Relaxed structures from a DFT study of interstitial Pt in Y2O3 (Ia-3)

They can include metastable forms and reference structures, such as a clean host or a free molecule. Learned potentials proposed many of the starting structures, and made any amorphous part.

A periodic cell (O48PtY32, charge +4), relaxed in r2SCAN:
81
Lattice="0 0 -10.6087 0 10.6087 0 10.6087 0 0" pbc="T T T"
Y 2.649 3.003 -10.603
O 3.797 1.393 -9.565
O 6.758 3.938 -9.607
O 1.489 6.685 -9.542
O 4.209 9.107 -9.251
O 8.912 9.164 -9.331
O 9.537 1.503 -9.223
O 1.035 3.812 -9.22
O 6.566 6.999 -9.154
O 6.644 1.092 -9.094
O 3.921 4.306 -9.13
O 1.359 9.621 -9.138
O 9.152 6.578 -8.912
Y 5.241 2.67 -8.304
Y 0.233 7.982 -8.253
Y 2.98 0.043 -7.963
Y 7.639 5.068 -7.97
Y 8.252 0.242 -7.927
Y 2.302 5.269 -7.933
Pt 7.947 7.961 -7.948
Y 0.043 2.644 -7.593
Y 5.053 7.936 -7.642
O 6.741 9.341 -6.987
O 1.362 1.007 -6.767
O 9.248 4.22 -6.803
O 3.924 6.299 -6.759
O 4.249 1.499 -6.678
O 6.354 3.807 -6.673
O 9.329 8.922 -6.743
O 1.077 6.814 -6.644
O 6.986 6.755 -6.567
O 3.797 9.236 -6.356
O 9.132 1.374 -6.291
O 1.486 3.919 -6.331
Y 5.226 0.032 -5.26
Y 2.636 2.31 -5.295
Y 7.962 2.996 -5.255
Y 5.261 5.241 -5.268
Y 0.001 5.293 -5.283
Y 0.018 0.038 -5.232
Y 2.656 7.607 -5.244
Y 7.925 8.265 -5.055
O 6.763 1.377 -4.294
O 3.818 3.929 -4.27
O 1.483 9.232 -4.252
O 9.094 6.658 -4.207
O 1.016 1.478 -3.917
O 9.563 3.811 -3.904
O 4.291 6.776 -3.925
O 6.288 9.149 -3.928
O 3.913 1.03 -3.82
O 6.675 4.262 -3.799
O 1.379 6.344 -3.8
O 9.222 9.554 -3.798
Y 5.29 2.65 -2.991
Y 0.029 7.946 -2.982
Y 7.59 0.055 -2.657
Y 2.988 5.307 -2.65
Y 2.295 0.004 -2.638
Y 8.3 5.258 -2.631
Y 10.602 2.661 -2.298
Y 5.255 7.976 -2.309
O 9.216 1.05 -1.488
O 1.369 4.282 -1.467
O 6.67 6.368 -1.491
O 3.904 9.576 -1.488
O 6.328 1.502 -1.384
O 4.268 3.835 -1.371
O 9.606 6.772 -1.361
O 0.994 9.143 -1.363
O 6.798 9.263 -1.081
O 1.466 1.384 -1.018
O 9.13 3.935 -0.996
O 3.801 6.69 -1.038
Y 7.968 7.656 -0.235
Y 5.266 5.274 -0.057
Y 5.282 0.019 -0.006
Y 0.022 0.071 -0.022
Y 7.928 2.316 -0.033
Y 0.056 5.28 -0.025
Y 2.631 8.314 -0.043

A periodic cell (O48PtY32, charge +2), relaxed in r2SCAN:
81
Lattice="0 0 -10.6087 0 10.6087 0 10.6087 0 0" pbc="T T T"
Y 2.615 2.985 -10.599
Y 5.305 10.604 -10.605
O 3.805 1.368 -9.578
O 6.738 3.846 -9.632
O 1.477 6.704 -9.53
O 6.143 6.644 -9.359
O 4.221 9.119 -9.26
O 8.964 9.151 -9.336
O 9.584 1.497 -9.221
O 1.009 3.848 -9.223
O 6.692 1.034 -9.081
O 3.889 4.233 -9.142
O 1.371 9.607 -9.133
O 9.093 6.535 -8.974
Y 5.26 2.624 -8.321
Y 0.16 8.036 -8.189
Y 2.992 0.018 -7.961
Y 7.549 5.11 -8.032
Y 2.312 5.285 -7.951
Pt 7.956 7.954 -7.955
Y 8.363 0.191 -7.879
Y 5.142 7.875 -7.723
Y 0.043 2.678 -7.591
O 6.819 9.374 -6.937
O 1.415 1.069 -6.77
O 9.219 4.267 -6.83
O 3.932 6.305 -6.779
O 4.295 1.453 -6.689
O 6.328 3.804 -6.69
O 1.083 6.792 -6.653
O 6.946 6.758 -6.574
O 9.77 9.267 -6.553
O 3.826 9.206 -6.382
O 9.174 1.455 -6.28
O 1.499 3.934 -6.334
Y 2.689 2.318 -5.314
Y 7.962 3.021 -5.286
Y 5.3 5.286 -5.29
Y 10.608 5.307 -5.307
Y 2.656 7.621 -5.271
Y 5.29 10.583 -5.304
Y 0.066 0.088 -5.209
Y 8.09 8.352 -5.171
O 6.808 1.354 -4.308
O 3.863 3.935 -4.309
O 9.123 6.687 -4.236
O 1.543 9.252 -4.204
O 4.27 6.781 -3.95
O 6.375 9.101 -3.956
O 1.133 1.577 -3.862
O 9.57 3.819 -3.915
O 3.971 0.998 -3.848
O 6.69 4.263 -3.816
O 1.372 6.344 -3.81
O 9.272 9.583 -3.732
Y 5.313 2.63 -3.021
Y 0.043 7.958 -2.958
Y 7.601 0.016 -2.651
Y 2.969 5.276 -2.68
Y 8.311 5.286 -2.652
Y 2.335 0.027 -2.624
Y 10.599 2.673 -2.284
Y 5.261 7.953 -2.345
O 6.641 6.328 -1.57
O 9.223 1.039 -1.487
O 1.333 4.305 -1.456
O 3.932 9.566 -1.493
O 6.342 1.483 -1.388
O 4.171 3.725 -1.442
O 1.034 9.13 -1.353
O 9.537 6.809 -1.347
O 3.76 6.659 -1.1
O 6.79 9.225 -1.067
O 1.44 1.367 -0.994
O 9.104 3.948 -0.995
Y 5.237 5.215 -0.095
Y 7.822 7.56 -0.132
Y 0.005 0.016 -0.013
Y 7.95 2.281 -0.017
Y 0.014 5.328 0.001
Y 2.648 8.29 -0.031

A periodic cell (O48PtY32), relaxed in r2SCAN:
81
Lattice="0 0 -10.6087 0 10.6087 0 10.6087 0 0" pbc="T T T"
Y 2.623 2.965 -10.587
O 3.899 1.396 -9.616
O 6.78 3.929 -9.571
O 1.487 6.618 -9.592
O 9.022 9.21 -9.583
O 1.233 9.297 -9.384
O 9.48 1.55 -9.269
O 4.29 9.072 -9.267
O 1.024 3.812 -9.226
O 6.327 6.777 -9.235
O 6.65 1.027 -9.119
O 3.914 4.258 -9.113
O 9.19 6.295 -9.14
Y 5.329 2.694 -8.317
Y 10.527 7.866 -8.295
Pt 0.911 0.001 -7.958
Y 8.289 0 -7.957
Y 2.298 5.304 -7.957
Y 7.579 5.303 -7.958
Y 3.42 10.608 -7.959
Y 10.525 2.744 -7.622
Y 5.328 7.916 -7.598
O 9.189 4.313 -6.772
O 3.914 6.352 -6.801
O 6.651 9.582 -6.797
O 6.326 3.833 -6.679
O 1.023 6.796 -6.689
O 4.286 1.537 -6.649
O 9.48 9.059 -6.647
O 1.229 1.315 -6.528
O 9.021 1.4 -6.332
O 1.487 3.99 -6.323
O 6.782 6.679 -6.346
O 3.899 9.213 -6.3
Y 7.928 3.024 -5.289
Y 5.278 5.319 -5.297
Y 10.601 5.319 -5.293
Y 2.622 7.646 -5.329
Y 7.923 8.286 -5.289
Y 5.328 0.014 -5.245
Y 10.518 0.028 -5.219
Y 2.636 2.366 -5.232
O 9.088 6.677 -4.259
O 1.457 9.254 -4.285
O 6.792 1.399 -4.236
O 3.809 3.954 -4.238
O 9.556 3.814 -3.92
O 4.232 6.812 -3.939
O 6.324 9.121 -3.919
O 3.919 1.067 -3.789
O 1.035 1.503 -3.848
O 6.656 4.28 -3.803
O 1.37 6.358 -3.814
O 9.186 9.551 -3.774
Y 5.293 2.67 -2.981
Y 10.591 7.947 -3.014
Y 2.29 0 -2.652
Y 7.583 0 -2.653
Y 2.974 5.306 -2.653
Y 8.286 5.305 -2.652
Y 10.59 2.661 -2.29
Y 5.292 7.939 -2.326
O 9.187 1.057 -1.531
O 1.37 4.251 -1.494
O 6.656 6.33 -1.503
O 1.036 9.105 -1.456
O 3.919 9.543 -1.516
O 6.325 1.489 -1.389
O 4.234 3.799 -1.368
O 9.556 6.795 -1.385
O 3.809 6.656 -1.066
O 6.792 9.21 -1.072
O 1.458 1.356 -1.02
O 9.088 3.932 -1.046
Y 2.636 8.244 -0.073
Y 5.33 10.595 -0.063
Y 10.519 10.582 -0.085
Y 7.923 2.322 -0.016
Y 5.278 5.291 -0.009
Y 10.6 5.29 -0.012
Y 7.929 7.586 -0.017

A periodic cell (O48PtY32, charge -2), relaxed in r2SCAN:
81
Lattice="0 0 -10.6087 0 10.6087 0 10.6087 0 0" pbc="T T T"
Y 0.106 0.105 -10.509
O 4.175 1.568 -10.105
O 6.778 3.924 -9.609
O 1.494 6.705 -9.6
O 9.14 9.273 -9.573
O 3.904 4.464 -9.263
O 6.343 6.81 -9.271
O 4.295 9.081 -9.253
O 9.496 1.503 -9.204
O 6.704 1.011 -9.12
O 0.545 4.155 -9.079
O 9.173 6.426 -9.134
O 1.41 9.495 -9.112
Pt 2.242 2.227 -8.371
Y 5.209 2.628 -8.402
Y 10.6 7.952 -8.309
Y 2.216 5.213 -7.985
Y 7.574 5.301 -8.005
Y 8.284 10.593 -7.952
Y 3.022 10.415 -7.87
Y 10.426 2.742 -7.596
Y 5.299 7.887 -7.615
O 3.874 6.294 -6.812
O 6.686 9.495 -6.819
O 4.464 1.346 -6.71
O 6.294 3.802 -6.741
O 9.106 4.339 -6.737
O 1.006 6.78 -6.69
O 9.534 9.081 -6.669
O 1.561 0.512 -6.437
O 6.769 6.646 -6.365
O 9.085 1.364 -6.322
O 3.886 9.1 -6.271
O 1.348 3.905 -6.158
Y 2.629 2.212 -5.405
Y 5.249 5.249 -5.365
Y 7.887 2.998 -5.319
Y 10.55 5.312 -5.285
Y 2.609 7.577 -5.311
Y 7.948 8.253 -5.314
Y 5.331 10.55 -5.302
Y 10.559 10.574 -5.228
O 6.811 1.344 -4.271
O 3.802 3.873 -4.323
O 9.075 6.676 -4.23
O 1.481 9.172 -4.181
O 4.248 6.768 -3.968
O 1.012 1.497 -3.91
O 9.494 3.796 -3.932
O 6.386 9.075 -3.936
O 3.925 1.006 -3.834
O 6.645 4.248 -3.846
O 1.343 6.343 -3.805
O 9.215 9.492 -3.772
Y 5.3 2.61 -3.035
Y 10.601 7.958 -2.957
Y 2.998 5.295 -2.728
Y 8.251 5.3 -2.667
Y 2.304 10.604 -2.661
Y 7.657 10.602 -2.655
Y 5.298 7.948 -2.361
Y 10.591 2.663 -2.332
O 9.273 1.041 -1.472
O 4.333 3.883 -1.511
O 1.358 4.298 -1.538
O 6.675 6.385 -1.54
O 3.943 9.535 -1.534
O 6.431 1.481 -1.444
O 9.492 6.841 -1.399
O 1.039 9.141 -1.339
O 1.499 1.414 -1.116
O 9.079 3.946 -1.08
O 3.794 6.684 -1.119
O 6.839 9.216 -1.12
Y 2.729 3.032 -0.182
Y 5.311 5.327 -0.066
Y 10.573 5.385 -0.053
Y 7.951 2.306 -0.014
Y 7.957 7.657 -0.013
Y 2.662 8.284 -0.022
Y 5.381 10.566 -0.042

A periodic cell (O48PtY32, charge -4), relaxed in r2SCAN:
81
Lattice="0 0 -10.6087 0 10.6087 0 10.6087 0 0" pbc="T T T"
Y 7.918 2.302 -10.602
Y 0.226 0.223 -10.389
O 4.218 1.636 -10.15
O 6.764 3.942 -9.609
O 1.471 6.697 -9.649
O 9.169 9.278 -9.553
O 3.86 4.579 -9.373
O 6.354 6.83 -9.28
O 4.303 9.082 -9.269
O 9.415 1.529 -9.183
O 6.696 0.96 -9.138
O 0.541 4.168 -9.054
O 9.16 6.421 -9.137
O 1.43 9.408 -9.081
Pt 2.225 2.193 -8.397
Y 5.117 2.69 -8.345
Y 0.009 7.918 -8.31
Y 7.576 5.294 -8.01
Y 8.268 10.584 -7.959
Y 2.278 5.12 -7.92
Y 3.023 10.41 -7.879
Y 10.435 2.721 -7.595
Y 5.296 7.891 -7.619
O 4.574 1.233 -6.754
O 6.348 3.781 -6.752
O 3.863 6.346 -6.833
O 6.705 9.46 -6.808
O 9.095 4.351 -6.731
O 1.007 6.764 -6.673
O 9.545 9.057 -6.661
O 1.608 0.484 -6.398
O 6.757 6.626 -6.37
O 9.086 1.346 -6.314
O 3.903 9.082 -6.252
O 1.239 3.86 -6.056
Y 2.695 2.272 -5.497
Y 5.181 5.18 -5.432
Y 7.893 2.992 -5.324
Y 10.527 5.324 -5.281
Y 2.605 7.58 -5.315
Y 7.95 8.236 -5.315
Y 5.337 10.527 -5.286
Y 10.577 10.572 -5.235
O 6.832 1.335 -4.261
O 3.778 3.863 -4.269
O 9.064 6.686 -4.201
O 1.481 9.159 -4.179
O 4.241 6.754 -3.986
O 0.959 1.479 -3.914
O 9.459 3.807 -3.916
O 6.625 4.241 -3.859
O 6.414 9.061 -3.924
O 3.942 1.007 -3.847
O 1.332 6.354 -3.788
O 9.224 9.494 -3.768
Y 5.292 2.606 -3.029
Y 0.002 7.976 -2.927
Y 2.301 0.019 -2.689
Y 2.991 5.293 -2.723
Y 8.234 5.299 -2.667
Y 7.685 0 -2.637
Y 5.293 7.951 -2.376
Y 10.579 2.656 -2.346
O 6.684 6.415 -1.553
O 3.946 9.544 -1.555
O 6.433 1.478 -1.459
O 4.345 3.902 -1.528
O 1.335 4.311 -1.545
O 9.28 1.059 -1.441
O 9.491 6.846 -1.391
O 1.059 9.174 -1.331
O 1.523 1.441 -1.196
O 3.801 6.704 -1.152
O 9.052 3.952 -1.071
O 6.837 9.226 -1.117
Y 2.702 3.047 -0.174
Y 5.323 5.332 -0.09
Y 10.569 5.377 -0.039
Y 7.971 7.687 -0.005
Y 2.653 8.267 -0.028
Y 5.367 10.587 -0.044

A periodic cell (O48PtY32, charge -3, atomic moments summing to 0.6 μB), relaxed in r2SCAN:
81
Lattice="0 0 -10.6087 0 10.6087 0 10.6087 0 0" pbc="T T T"
Y 0.179 0.179 -10.435
O 4.185 1.585 -10.12
O 6.765 3.932 -9.608
O 1.492 6.69 -9.616
O 9.162 9.283 -9.566
O 3.885 4.528 -9.34
O 6.352 6.822 -9.275
O 4.304 9.078 -9.264
O 9.444 1.52 -9.189
O 6.689 0.996 -9.12
O 0.524 4.168 -9.057
O 9.165 6.429 -9.132
O 1.427 9.444 -9.095
Pt 2.224 2.211 -8.391
Y 5.137 2.668 -8.365
Y 0.004 7.935 -8.309
Y 7.575 5.296 -8.008
Y 8.273 10.59 -7.954
Y 2.253 5.139 -7.944
Y 3.031 10.421 -7.885
Y 10.43 2.727 -7.589
Y 5.295 7.885 -7.618
O 3.866 6.319 -6.825
O 6.696 9.47 -6.816
O 4.528 1.271 -6.728
O 6.32 3.789 -6.749
O 9.097 4.343 -6.729
O 1.007 6.766 -6.683
O 9.542 9.068 -6.666
O 1.581 0.495 -6.426
O 6.76 6.633 -6.365
O 9.082 1.353 -6.312
O 3.893 9.091 -6.268
O 1.272 3.887 -6.093
Y 2.67 2.249 -5.477
Y 5.209 5.208 -5.404
Y 7.886 2.996 -5.321
Y 10.53 5.324 -5.278
Y 2.606 7.577 -5.316
Y 7.951 8.245 -5.314
Y 5.338 10.53 -5.29
Y 10.572 10.574 -5.231
O 6.822 1.339 -4.263
O 3.787 3.866 -4.295
O 9.067 6.687 -4.209
O 1.483 9.165 -4.181
O 4.247 6.759 -3.981
O 0.996 1.497 -3.923
O 9.472 3.799 -3.922
O 6.632 4.248 -3.854
O 6.405 9.065 -3.927
O 3.932 1.007 -3.848
O 1.338 6.351 -3.794
O 9.222 9.497 -3.769
Y 5.295 2.607 -3.036
Y -0.001 7.971 -2.939
Y 2.305 0.007 -2.679
Y 2.995 5.293 -2.729
Y 8.245 5.299 -2.665
Y 7.674 10.607 -2.644
Y 5.297 7.949 -2.369
Y 10.587 2.66 -2.341
O 9.283 1.047 -1.451
O 6.431 1.481 -1.452
O 4.339 3.89 -1.52
O 1.347 4.306 -1.54
O 6.686 6.404 -1.548
O 3.946 9.54 -1.547
O 9.495 6.846 -1.393
O 1.048 9.165 -1.329
O 1.516 1.43 -1.168
O 9.066 3.948 -1.073
O 3.796 6.694 -1.142
O 6.841 9.222 -1.118
Y 2.717 3.038 -0.18
Y 5.322 5.336 -0.085
Y 7.932 2.304 -0.002
Y 10.572 5.383 -0.043
Y 7.968 7.676 -0.008
Y 2.659 8.272 -0.025
Y 5.379 10.575 -0.043

A periodic cell (O48PtY32, charge -1, atomic moments summing to 0.6 μB), relaxed in r2SCAN:
81
Lattice="0 0 -10.6087 0 10.6087 0 10.6087 0 0" pbc="T T T"
Y 2.599 2.938 -10.552
O 3.945 1.407 -9.646
O 6.77 3.942 -9.571
O 1.496 6.625 -9.592
O 9.023 9.23 -9.577
O 1.226 9.292 -9.404
O 9.384 1.593 -9.266
O 4.297 9.063 -9.273
O 1.003 3.852 -9.228
O 6.331 6.778 -9.234
O 6.634 1.021 -9.117
O 3.907 4.258 -9.107
O 9.195 6.312 -9.134
Y 5.329 2.693 -8.322
Y 10.55 7.914 -8.26
Pt 0.977 0 -7.957
Y 3.457 0.001 -7.958
Y 8.274 0 -7.957
Y 2.288 5.305 -7.957
Y 7.594 5.304 -7.957
Y 10.551 2.695 -7.655
Y 5.329 7.916 -7.593
O 9.195 4.297 -6.78
O 3.908 6.352 -6.807
O 6.634 9.586 -6.797
O 6.33 3.831 -6.682
O 1.003 6.758 -6.687
O 4.296 1.546 -6.642
O 9.384 9.016 -6.648
O 1.228 1.318 -6.51
O 9.025 1.381 -6.336
O 1.496 3.984 -6.322
O 6.77 6.667 -6.345
O 3.945 9.202 -6.271
Y 2.599 7.672 -5.363
Y 7.94 3.011 -5.299
Y 5.266 5.314 -5.298
Y 10.598 5.303 -5.296
Y 7.902 8.27 -5.271
Y 10.555 10.573 -5.285
Y 5.334 0.015 -5.24
Y 2.629 2.358 -5.231
O 9.085 6.664 -4.255
O 6.801 1.4 -4.23
O 3.804 3.951 -4.234
O 1.468 9.237 -4.247
O 1.039 1.496 -3.856
O 9.549 3.809 -3.922
O 4.231 6.815 -3.947
O 6.321 9.133 -3.904
O 3.925 1.071 -3.785
O 6.655 4.281 -3.807
O 1.367 6.353 -3.817
O 9.193 9.53 -3.782
Y 5.292 2.674 -2.977
Y 10.593 7.949 -3.003
Y 2.286 0 -2.653
Y 7.614 0.001 -2.654
Y 2.972 5.306 -2.652
Y 8.283 5.305 -2.653
Y 10.592 2.659 -2.303
Y 5.291 7.936 -2.33
O 9.192 1.079 -1.524
O 1.367 4.255 -1.492
O 6.654 6.33 -1.499
O 3.925 9.539 -1.52
O 6.321 1.477 -1.403
O 4.231 3.795 -1.36
O 9.548 6.801 -1.384
O 1.039 9.113 -1.45
O 1.467 1.373 -1.059
O 3.804 6.659 -1.071
O 6.801 9.209 -1.079
O 9.086 3.945 -1.049
Y 2.628 8.252 -0.074
Y 5.335 10.594 -0.067
Y 10.554 0.036 -0.021
Y 7.902 2.339 -0.034
Y 5.266 5.295 -0.008
Y 10.599 5.307 -0.011
Y 7.94 7.599 -0.007

A periodic cell (O48PtY32, charge +1, atomic moments summing to 1 μB), relaxed in r2SCAN:
81
Lattice="0 0 -10.6087 0 10.6087 0 10.6087 0 0" pbc="T T T"
Y 2.622 2.983 -10.604
Y -0.001 5.322 -10.602
Y 5.309 10.6 -10.6
O 3.809 1.367 -9.573
O 6.758 3.862 -9.61
O 1.496 6.691 -9.544
O 9.076 9.193 -9.459
O 6.15 6.66 -9.329
O 9.583 1.504 -9.225
O 1.022 3.833 -9.226
O 4.228 9.124 -9.248
O 6.696 1.036 -9.098
O 3.901 4.227 -9.135
O 9.165 6.417 -9.091
O 1.388 9.59 -9.13
Y 5.277 2.624 -8.315
Y 0.133 8.003 -8.231
Y 2.989 0.018 -7.957
Y 7.559 5.164 -8.006
Y 2.315 5.284 -7.955
Pt 7.956 7.955 -7.956
Y 8.354 0.138 -7.906
Y 5.17 7.908 -7.681
Y 0.027 2.678 -7.596
O 1.403 1.075 -6.777
O 9.216 4.266 -6.813
O 3.916 6.32 -6.782
O 6.748 9.494 -6.821
O 4.281 1.469 -6.685
O 6.329 3.798 -6.687
O 1.075 6.787 -6.664
O 9.762 9.251 -6.583
O 6.837 6.718 -6.453
O 3.807 9.22 -6.367
O 9.155 1.439 -6.301
O 1.495 3.935 -6.339
Y 2.681 2.319 -5.307
Y 7.956 3.01 -5.291
Y 5.304 5.304 -5.299
Y 10.604 5.31 -5.312
Y 2.647 7.621 -5.281
Y 5.304 10.589 -5.309
Y 0.049 0.073 -5.233
Y 8.05 8.345 -5.19
O 6.805 1.364 -4.281
O 3.847 3.934 -4.295
O 9.124 6.689 -4.243
O 1.53 9.253 -4.212
O 1.115 1.558 -3.877
O 9.568 3.815 -3.922
O 4.259 6.789 -3.944
O 6.365 9.111 -3.927
O 3.958 1.018 -3.833
O 6.685 4.261 -3.817
O 1.37 6.349 -3.813
O 9.26 9.583 -3.748
Y 5.307 2.636 -3.013
Y 0.032 7.961 -2.969
Y 2.971 5.279 -2.676
Y 8.309 5.288 -2.66
Y 2.332 0.023 -2.628
Y 7.603 0.014 -2.643
Y 10.605 2.666 -2.289
Y 5.271 7.95 -2.334
O 6.652 6.328 -1.555
O 9.227 1.041 -1.486
O 1.346 4.284 -1.47
O 3.933 9.562 -1.491
O 6.344 1.487 -1.381
O 4.188 3.744 -1.426
O 9.548 6.8 -1.376
O 1.044 9.121 -1.359
O 3.774 6.658 -1.091
O 6.788 9.222 -1.06
O 1.456 1.368 -1.008
O 9.107 3.938 -1.022
Y 5.255 5.229 -0.07
Y 7.862 7.566 -0.113
Y 7.957 2.291 -0.011
Y 2.656 8.29 -0.022
Y -0.001 10.607 -0.004

A periodic cell (O48PtY32, charge +3, atomic moments summing to 1 μB), relaxed in r2SCAN:
81
Lattice="0 0 -10.6087 0 10.6087 0 10.6087 0 0" pbc="T T T"
Y 2.647 2.997 -10.605
O 3.806 1.381 -9.575
O 6.755 3.887 -9.617
O 1.485 6.692 -9.541
O 6.36 6.783 -9.278
O 4.221 9.109 -9.257
O 8.946 9.158 -9.344
O 9.562 1.502 -9.229
O 1.031 3.826 -9.228
O 6.668 1.062 -9.094
O 3.916 4.277 -9.137
O 1.371 9.61 -9.137
O 9.133 6.552 -8.954
Y 5.254 2.647 -8.315
Y 0.198 8.001 -8.237
Y 2.994 0.03 -7.967
Y 7.607 5.085 -8
Pt 7.956 7.955 -7.956
Y 8.305 0.217 -7.912
Y 2.31 5.272 -7.945
Y 5.105 7.91 -7.674
Y 0.05 2.655 -7.597
O 6.779 9.358 -6.958
O 1.388 1.025 -6.775
O 9.244 4.24 -6.818
O 3.932 6.301 -6.775
O 4.273 1.476 -6.684
O 6.35 3.8 -6.683
O 1.083 6.802 -6.655
O 6.966 6.752 -6.567
O 9.552 9.127 -6.633
O 3.819 9.218 -6.371
O 9.157 1.415 -6.295
O 1.497 3.921 -6.337
Y 5.259 0.006 -5.281
Y 2.657 2.305 -5.308
Y 7.97 3.002 -5.27
Y 0.008 5.297 -5.297
Y 5.281 5.255 -5.284
Y 2.664 7.605 -5.26
Y 0.028 0.033 -5.249
Y 8.003 8.307 -5.114
O 6.787 1.364 -4.302
O 3.839 3.926 -4.285
O 9.114 6.668 -4.227
O 1.508 9.23 -4.245
O 1.062 1.504 -3.905
O 9.573 3.814 -3.915
O 4.29 6.775 -3.94
O 6.333 9.127 -3.943
O 3.94 1.018 -3.832
O 6.686 4.262 -3.815
O 1.384 6.34 -3.808
O 9.249 9.56 -3.76
Y 5.311 2.644 -3.002
Y 0.041 7.945 -2.972
Y 7.603 0.036 -2.657
Y 2.994 5.299 -2.66
Y 2.311 0.003 -2.643
Y 8.309 5.266 -2.646
Y 10.602 2.658 -2.301
Y 5.263 7.965 -2.331
O 9.226 1.041 -1.488
O 1.364 4.284 -1.471
O 6.663 6.35 -1.542
O 3.92 9.571 -1.494
O 6.339 1.488 -1.388
O 4.242 3.797 -1.399
O 9.579 6.784 -1.359
O 1.014 9.136 -1.363
O 3.795 6.681 -1.058
O 6.798 9.242 -1.076
O 1.464 1.377 -1.018
O 9.126 3.938 -1.001
Y 7.909 7.604 -0.189
Y 5.275 5.27 -0.055
Y 0.023 0.047 -0.019
Y 5.295 0.005 -0.006
Y 7.942 2.301 -0.033
Y 0.045 5.296 -0.022
Y 2.64 8.306 -0.043

A periodic cell (O48PtY32, charge +2), relaxed in r2SCAN:
81
Lattice="0 0 -10.6087 0 10.6087 0 10.6087 0 0" pbc="T T T"
O 1.449 6.714 -9.663
O 3.807 1.396 -9.579
O 6.784 3.922 -9.607
O 9.073 9.253 -9.624
O 9.544 1.523 -9.267
O 6.335 6.79 -9.282
O 4.246 9.126 -9.265
O 6.648 1.059 -9.158
O 1.027 3.834 -9.224
O 9.219 6.384 -9.171
O 1.357 9.59 -9.158
O 3.915 4.29 -9.144
Y 10.575 7.995 -8.362
Y 5.289 2.678 -8.301
Y 7.686 5.279 -8.08
Y 2.28 5.365 -8.128
Y 2.987 0.005 -8.016
Y 8.263 0.01 -8.02
Y 10.59 2.616 -7.689
Y 5.307 7.991 -7.684
O 6.66 9.576 -6.856
O 1.337 1.032 -6.844
O 9.325 4.258 -6.831
O 3.87 6.399 -6.833
O 4.265 1.476 -6.708
O 6.453 3.839 -6.694
O 1.003 6.841 -6.726
O 9.555 9.145 -6.742
O 6.953 6.761 -6.535
O 9.095 1.372 -6.41
O 3.789 9.247 -6.391
O 1.773 3.973 -6.347
Pt 3.235 5.049 -5.377
Y 2.528 7.752 -5.366
Y 7.984 8.361 -5.371
Y 10.545 0.003 -5.336
Y 2.606 2.091 -5.316
Y 8.014 2.928 -5.314
Y 5.849 5.435 -5.327
Y 10.565 5.365 -5.302
Y 5.31 10.6 -5.349
O 6.778 1.362 -4.286
O 9.027 6.661 -4.312
O 1.429 9.271 -4.278
O 4.203 6.435 -4.132
O 9.584 3.824 -3.958
O 6.284 9.027 -3.999
O 0.968 1.432 -3.943
O 3.227 3.703 -3.915
O 9.171 9.58 -3.856
O 3.919 0.982 -3.837
O 6.681 4.189 -3.784
O 1.297 6.446 -3.77
Y 5.234 2.621 -2.981
Y 10.533 8 -2.985
Y 2.265 10.607 -2.651
Y 7.57 10.607 -2.684
Y 8.306 5.284 -2.632
Y 2.827 5.348 -2.478
Y 10.595 2.637 -2.331
Y 5.295 7.962 -2.323
O 6.656 6.349 -1.558
O 9.186 1.034 -1.537
O 3.902 9.562 -1.536
O 6.293 1.492 -1.427
O 4.225 3.82 -1.368
O 1.302 4.246 -1.43
O 9.524 6.792 -1.405
O 1.004 9.129 -1.405
O 1.471 1.383 -1.059
O 9.086 3.91 -1.059
O 3.812 6.727 -1.065
O 6.725 9.209 -1.111
Y 5.27 0.015 -0.031
Y 10.576 0.013 -0.039
Y 7.914 2.297 -0.048
Y 2.636 2.979 -0.001
Y 5.302 5.299 -0.039
Y 10.544 5.3 -0.015
Y 7.92 7.631 -0.042
Y 2.626 8.341 -0.039

A periodic cell (O48PtY32, charge +1, atomic moments summing to 1 μB), relaxed in r2SCAN:
81
Lattice="0 0 -10.6087 0 10.6087 0 10.6087 0 0" pbc="T T T"
Y 7.952 2.261 -10.591
Y 2.652 2.957 -10.585
Y 0.014 5.284 -10.591
Y 5.283 5.284 -10.592
Y 7.939 7.601 -10.603
Y 2.665 8.284 -10.59
Y 0 10.576 -10.589
Y 5.305 10.565 -10.606
O 6.774 3.877 -9.586
O 1.486 6.675 -9.571
O 9.104 9.21 -9.558
O 3.823 1.349 -9.549
O 6.328 6.77 -9.251
O 9.577 1.471 -9.218
O 1.048 3.793 -9.216
O 9.246 6.322 -9.154
O 4.281 9.094 -9.206
O 6.682 1.016 -9.113
O 3.915 4.236 -9.078
O 1.386 9.544 -9.095
Y 5.295 2.618 -8.307
Y 10.584 7.944 -8.294
Y 7.686 5.239 -8.065
Y 8.313 0 -7.963
Y 2.269 5.303 -7.995
Y 3.004 10.587 -7.945
Y 0.028 2.609 -7.622
Y 5.349 7.98 -7.625
O 3.91 6.384 -6.859
O 1.385 1.009 -6.781
O 9.273 4.18 -6.846
O 6.67 9.643 -6.776
O 4.249 1.52 -6.652
O 1.017 6.776 -6.675
O 7.261 6.94 -6.689
O 9.617 9.169 -6.685
O 6.291 3.869 -6.645
O 9.127 1.353 -6.335
O 1.555 3.924 -6.319
O 3.814 9.22 -6.336
Y 4.772 5.07 -5.375
Y 5.275 0.007 -5.282
Y 2.592 2.218 -5.266
Y 7.98 2.918 -5.294
Y 0.006 5.258 -5.31
Y 2.598 7.638 -5.305
Y 7.997 8.499 -5.295
Y 0.017 10.607 -5.285
Pt 7.287 5.694 -5.109
O 6.781 1.37 -4.232
O 9.079 6.712 -4.236
O 1.49 9.217 -4.236
O 3.637 3.806 -4.105
O 4.156 6.7 -3.96
O 1.026 1.45 -3.885
O 9.57 3.773 -3.904
O 6.325 9.131 -3.919
O 3.917 1.012 -3.77
O 6.67 4.225 -3.758
O 1.315 6.332 -3.796
O 9.252 9.597 -3.771
Y 0.001 7.964 -2.957
Y 5.276 2.606 -2.937
Y 2.917 5.296 -2.567
Y 2.312 10.574 -2.614
Y 7.593 10.598 -2.616
Y 8.339 5.266 -2.522
Y 5.307 7.888 -2.354
Y 10.604 2.607 -2.277
O 9.221 1.011 -1.464
O 1.353 4.216 -1.457
O 6.682 6.307 -1.473
O 3.935 9.515 -1.489
O 6.332 1.462 -1.359
O 9.571 6.774 -1.365
O 1.045 9.081 -1.354
O 4.24 3.787 -1.341
O 6.779 9.187 -1.055
O 1.494 1.34 -1.013
O 9.128 3.883 -0.984
O 3.804 6.665 -1.035
